Relaxed structures: CoNiCu2

In CoNiCu2, every Ni atom was replaced by Al or Pt. Each began in the structure of CoNiCu2, and the atoms and the lattice relaxed within its symmetry.

CoAlCu2 (P4mm), held on the lattice of CoNiCu2, spin-polarized, relaxed in PBEsol (VASP):
{"group": "P4mm", "cell": {"a": 2.476, "c": 7.076}, "sites": [["Al", "1b", 0.5, 0.5, 0.7639], ["Co", "1a", 0, 0, 0.9971], ["Cu", "1a", 0, 0, 0.4973], ["Cu", "1b", 0.5, 0.5, 0.2418]]}
